Relaxed structures: ZrPtGe

The Ge and Zr atoms of ZrPtGe were arranged in different patterns on the sites that they share. All patterns used one cell of 12 atoms with 8 of these sites, and the atoms and the lattice relaxed.

ZrPtGe (P42/mmc), relaxed in PBEsol (VASP):
{"group": "P4_2/mmc", "cell": {"a": 4.255, "c": 6.561}, "sites": [["Ge", "2e", 0, 0, 0.25], ["Pt", "2c", 0, 0.5, 0], ["Zr", "2f", 0.5, 0.5, 0.25]]}

ZrPtGe (P4/nmm), relaxed in PBEsol (VASP):
{"group": "P4/nmm", "origin": 2, "cell": {"a": 4.588, "c": 5.857}, "sites": [["Ge", "2a", 0.25, 0.75, 0], ["Pt", "2c", 0.25, 0.25, 0.2628], ["Zr", "2b", 0.25, 0.75, 0.5]]}
